KNaTl2Cl4 (P2/m)

This crystal was derived from KNaTl2Br4 (P2/m) by replacing Br by Cl.

r2SCAN: meta-GGA DFT (our DFT code), gave the structure
HSE06: hybrid DFT (VASP), at the r2SCAN geometry
PBEsol: plane-wave DFT (our DFT code), relaxed for itself
HISS+SOC: hybrid DFT (our DFT code), at the r2SCAN geometry

Computing times, on virtual CPUs of a shared AMD EPYC server
Method | k-points | One run
r2SCAN (our DFT code) | 4×6×4 | 63 s on 1 CPU
PBEsol (our DFT code) | 4×6×4 | 40 s on 1 CPU
rSCAN (GPAW) | 4×6×4 | not given
mBEEF (VASP) | 4×6×4 | not given
HSE06 (VASP) | 2×3×2 | not given
HISS+SOC (our DFT code) | 2×3×2 | 1.8 min on 2 CPUs
HSE06+BSE (VASP) | 3×5×3 | not given
One run is the wall time to compute the 8-atom cell from scratch, at fixed geometry with those k-points, plus any analysis of its bands, orbitals and charges, which differs between methods. The time of a method with +BSE in its name includes its semilocal bands and screening, but not the run whose gap it borrows.

HISS is a doubly range-separated hybrid on PBE, with exact exchange only at middle range.

The crystal is monoclinic (P2/m). Its primitive cell in extended XYZ format, in Å:
8
Lattice="7.5213 0 0.0002 0 4.3393 0 -2.4941 0 7.3336" pbc="T T T"
Na 3.761 2.17 0
K 0 0 0
Cl 0.099 0 5.703
Cl 4.928 0 1.631
Cl 1.368 2.17 1.675
Cl 3.66 2.17 5.659
Tl -1.247 2.17 3.667
Tl 2.514 0 3.667

K has 6 Cl at 3.06 Å; Na has 6 Cl at 2.92 to 2.95 Å; Tl has 6 Cl at 3.16 to 3.29 Å.

At 0 K, r2SCAN finds no imaginary vibration at the zone centre.

Band gap (eV): r2SCAN gives 3.55, HSE06 gives 4.13, PBEsol gives 3.17, HISS+SOC gives 4.18
Formation energy (eV/atom): r2SCAN gives −1.647, PBEsol gives −1.430
Volume per atom (Å³): r2SCAN gives 29.92, PBEsol gives 29.04
Mean static permittivity: r2SCAN gives 13.3, PBEsol gives 14.3
Bulk modulus (GPa): PBEsol gives 22
Harmonic-mean electron mass (m_e): r2SCAN gives 0.718, PBEsol gives 0.714
Harmonic-mean hole mass (m_e): r2SCAN gives 1.10, PBEsol gives 1.02
Mean electronic permittivity: r2SCAN gives 3.11, PBEsol gives 3.38
Shear modulus (GPa): PBEsol gives 9
Debye temperature from elasticity (K): PBEsol gives 159

In r2SCAN the gap is indirect; the valence edge is mainly Cl p and Tl s; the conduction edge is mainly Tl p. Excitons were added by the Bethe-Salpeter equation (HSE06+BSE, in VASP), on PBEsol bands moved rigidly to the gap of HSE06. The equation's k-mesh and limited bands can put its refractive index 5% off, or 10% near the absorption edge. HSE06's gap is often 1 to 3 eV too narrow in a wide-gap crystal, and about 1 eV in a thin film, which puts the excitons too low by as much, and an index up to 15% too high. In HSE06+BSE, the mean refractive index at 589 nm is 2.12.